Relaxed structures: Hf3Ni2Si4

In Hf3Ni2Si4, a fraction x of the Si atoms was replaced by Ge. Every composition used one cell of 9 atoms with 4 of these sites, and the atoms and the lattice relaxed.

Hf3Ni2Si4 (C2/m), relaxed in PBEsol:
{"group": "C2/m", "cell": {"a": 9.5, "b": 3.904, "c": 7.573, "beta": 109.42}, "sites": [["Hf", "2a", 0, 0, 0], ["Hf", "4i", 0.1304, 0.5, 0.6924], ["Ni", "4i", 0.1653, 0.5, 0.3285], ["Si", "4i", 0.0959, 0, 0.4173], ["Si", "4i", 0.22, 0.5, 0.0684]]}

Hf3Ni2Si4 (C2/m), relaxed in r2SCAN+rVV10:
{"group": "C2/m", "cell": {"a": 9.53, "b": 3.901, "c": 7.573, "beta": 109.1}, "sites": [["Hf", "2a", 0, 0, 0], ["Hf", "4i", 0.13, 0.5, 0.693], ["Ni", "4i", 0.1668, 0.5, 0.3302], ["Si", "4i", 0.0953, 0, 0.4169], ["Si", "4i", 0.2199, 0.5, 0.0686]]}

Hf3Ni2Si4 (C2/m), relaxed in HSE06:
{"group": "C2/m", "cell": {"a": 9.567, "b": 3.909, "c": 7.585, "beta": 108.72}, "sites": [["Hf", "2a", 0, 0, 0], ["Hf", "4i", 0.1302, 0.5, 0.6934], ["Ni", "4i", 0.1671, 0.5, 0.332], ["Si", "4i", 0.0951, 0, 0.4176], ["Si", "4i", 0.2197, 0.5, 0.0696]]}

Hf3Ni2Si3Ge (Cm), relaxed in PBEsol:
{"group": "Cm", "cell": {"a": 9.537, "b": 3.938, "c": 7.615, "beta": 109.85}, "sites": [["Ge", "2a", 0.4057, 0.5, 0.5834], ["Hf", "2a", 0.0004, 0, 0.0034], ["Hf", "2a", 0.1325, 0.5, 0.6928], ["Hf", "2a", 0.3695, 0, 0.3069], ["Ni", "2a", 0.1599, 0.5, 0.3211], ["Ni", "2a", 0.3318, 0, 0.6758], ["Si", "2a", 0.1005, 0, 0.4152], ["Si", "2a", 0.2203, 0.5, 0.0675], ["Si", "2a", 0.2793, 0, 0.9339]]}

Hf3Ni2Si3Ge (Cm), relaxed in HSE06:
{"group": "Cm", "cell": {"a": 9.608, "b": 3.945, "c": 7.622, "beta": 109.12}, "sites": [["Ge", "2a", 0.4068, 0.5, 0.5837], ["Hf", "2a", 0.001, 0, 0.0038], ["Hf", "2a", 0.1324, 0.5, 0.6939], ["Hf", "2a", 0.3697, 0, 0.3062], ["Ni", "2a", 0.1617, 0.5, 0.3246], ["Ni", "2a", 0.3287, 0, 0.6712], ["Si", "2a", 0.0993, 0, 0.4152], ["Si", "2a", 0.2204, 0.5, 0.0687], ["Si", "2a", 0.28, 0, 0.9328]]}

Hf3Ni2Si2Ge2 (Cm), relaxed in PBEsol:
{"group": "Cm", "cell": {"a": 9.607, "b": 3.971, "c": 7.642, "beta": 110.07}, "sites": [["Ge", "2a", 0.2147, 0.5, 0.0675], ["Ge", "2a", 0.4101, 0.5, 0.5878], ["Hf", "2a", 0.1333, 0.5, 0.6897], ["Hf", "2a", 0.37, 0, 0.3079], ["Hf", "2a", 0.4983, 0.5, 0.0009], ["Ni", "2a", 0.1639, 0.5, 0.3352], ["Ni", "2a", 0.3297, 0, 0.6692], ["Si", "2a", 0.0965, 0, 0.4116], ["Si", "2a", 0.2835, 0, 0.9303]]}

Hf3Ni2Si2Ge2 (Cm), relaxed in r2SCAN+rVV10:
{"group": "Cm", "cell": {"a": 9.654, "b": 3.964, "c": 7.64, "beta": 109.7}, "sites": [["Ge", "2a", 0.2144, 0.5, 0.0678], ["Ge", "2a", 0.4109, 0.5, 0.5886], ["Hf", "2a", 0.1326, 0.5, 0.6903], ["Hf", "2a", 0.371, 0, 0.3073], ["Hf", "2a", 0.4982, 0.5, 0.0009], ["Ni", "2a", 0.1664, 0.5, 0.3382], ["Ni", "2a", 0.3269, 0, 0.6663], ["Si", "2a", 0.0957, 0, 0.4107], ["Si", "2a", 0.284, 0, 0.9299]]}

Hf3Ni2Si2Ge2 (Cm), relaxed in HSE06:
{"group": "Cm", "cell": {"a": 9.694, "b": 3.975, "c": 7.651, "beta": 109.24}, "sites": [["Ge", "2a", 0.2143, 0.5, 0.0692], ["Ge", "2a", 0.4115, 0.5, 0.5882], ["Hf", "2a", 0.1331, 0.5, 0.691], ["Hf", "2a", 0.3704, 0, 0.3068], ["Hf", "2a", 0.4984, 0.5, 0.0008], ["Ni", "2a", 0.1673, 0.5, 0.3416], ["Ni", "2a", 0.3259, 0, 0.6628], ["Si", "2a", 0.0948, 0, 0.4111], ["Si", "2a", 0.2844, 0, 0.9283]]}

Hf3Ni2SiGe3 (Cm), relaxed in PBEsol:
{"group": "Cm", "cell": {"a": 9.629, "b": 4.009, "c": 7.69, "beta": 110.55}, "sites": [["Ge", "2a", 0.0948, 0, 0.4111], ["Ge", "2a", 0.2847, 0, 0.9352], ["Ge", "2a", 0.4046, 0.5, 0.589], ["Hf", "2a", 0.0025, 0, 0.0031], ["Hf", "2a", 0.1324, 0.5, 0.6924], ["Hf", "2a", 0.3665, 0, 0.3103], ["Ni", "2a", 0.163, 0.5, 0.3207], ["Ni", "2a", 0.3337, 0, 0.6698], ["Si", "2a", 0.2177, 0.5, 0.0685]]}

Hf3Ni2SiGe3 (Cm), relaxed in HSE06:
{"group": "Cm", "cell": {"a": 9.714, "b": 4.018, "c": 7.689, "beta": 109.64}, "sites": [["Ge", "2a", 0.0925, 0, 0.41], ["Ge", "2a", 0.2863, 0, 0.9338], ["Ge", "2a", 0.407, 0.5, 0.5911], ["Hf", "2a", 0.0034, 0, 0.0039], ["Hf", "2a", 0.1323, 0.5, 0.6937], ["Hf", "2a", 0.3665, 0, 0.3093], ["Ni", "2a", 0.1665, 0.5, 0.3266], ["Ni", "2a", 0.3282, 0, 0.6613], ["Si", "2a", 0.2174, 0.5, 0.0703]]}

Hf3Ni2Ge4 (C2/m), relaxed in PBEsol:
{"group": "C2/m", "cell": {"a": 9.935, "b": 3.974, "c": 7.633, "beta": 109.09}, "sites": [["Ge", "4i", 0.0805, 0, 0.3935], ["Ge", "4i", 0.206, 0.5, 0.0771], ["Hf", "2a", 0, 0, 0], ["Hf", "4i", 0.128, 0.5, 0.6934], ["Ni", "4i", 0.1893, 0.5, 0.3706]]}

Hf3Ni2Ge4 (C2/m), relaxed in r2SCAN+rVV10:
{"group": "C2/m", "cell": {"a": 9.965, "b": 3.976, "c": 7.645, "beta": 109.08}, "sites": [["Ge", "4i", 0.0812, 0, 0.3944], ["Ge", "4i", 0.206, 0.5, 0.0764], ["Hf", "2a", 0, 0, 0], ["Hf", "4i", 0.1283, 0.5, 0.6929], ["Ni", "4i", 0.189, 0.5, 0.3693]]}

Hf3Ni2Ge4 (C2/m), relaxed in HSE06:
{"group": "C2/m", "cell": {"a": 9.931, "b": 4.006, "c": 7.681, "beta": 108.82}, "sites": [["Ge", "4i", 0.083, 0, 0.3975], ["Ge", "4i", 0.2074, 0.5, 0.0763], ["Hf", "2a", 0, 0, 0], ["Hf", "4i", 0.1298, 0.5, 0.6928], ["Ni", "4i", 0.1854, 0.5, 0.3651]]}
